Hexagonal LuCuIn from first principles

The starting structure is a calculated one from the Open Quantum Materials Database.

How was it computed?
We optimised the atoms and lattice with plane-wave r2SCAN in our DFT code, keeping the symmetry. For comparison we relaxed it with PBEsol (our DFT code) and the machine-learned potential MACE-MPA-0.

Computing times, on virtual CPUs of a shared AMD EPYC server
Method | k-points | One run
r2SCAN (our DFT code) | 5×5×8 | 72 s on 1 CPU
r2SCAN (VASP) | 5×5×8 | not given
PBEsol (our DFT code) | 5×5×8 | 51 s on 1 CPU
r2SCAN+D3(BJ)-ATM (our DFT code) | 5×5×8 | 43 s on 1 CPU
HSE06 (our DFT code) | 5×5×8 | 66 s on 8 CPUs
MACE-MPA-0 | n/a | under 1 s on 1 CPU
One run is the wall time to compute the 9-atom cell from scratch, at fixed geometry with those k-points, plus any analysis of its bands, orbitals and charges, which differs between methods.

The density of states is a broadened average over interpolated bands, and can be 20% or more from the value at the Fermi level itself.

Where are the atoms?
The crystal is hexagonal (P-62m). Its primitive cell in POSCAR format:
LuCuIn
1.0
7.304 0 0
-3.652 6.3254 0
0 0 3.8671
Cu In Lu
3 3 3
Direct
0 0 0
0.3333 0.6667 0.5
0.6667 0.3333 0.5
0.7438 0 0.5
0.2562 0.2562 0.5
0 0.7438 0.5
0.4097 0 0
0.5903 0.5903 0
0 0.4097 0

What does the calculation predict?
Property | Method and value
Formation energy (eV/atom) | r2SCAN gives −0.466, PBEsol gives −0.418, MACE-MPA-0 gives −0.405
Volume per atom (Å³) | r2SCAN gives 19.85, PBEsol gives 19.37, MACE-MPA-0 gives 20.32
Density of states at E_F (states/eV per atom) | r2SCAN gives 0.37, PBEsol gives 0.40
Highest phonon at Γ (cm⁻¹) | PBEsol gives 194, MACE-MPA-0 gives 176

It has no band gap in r2SCAN. It has none in HSE06 either. With 7×7×11 k-points in place of 5×5×8, r2SCAN gives a density of states at E_F of 0.41 states/eV per atom.

What is known of its stability?
At 0 K, PBEsol finds it unstable against strain.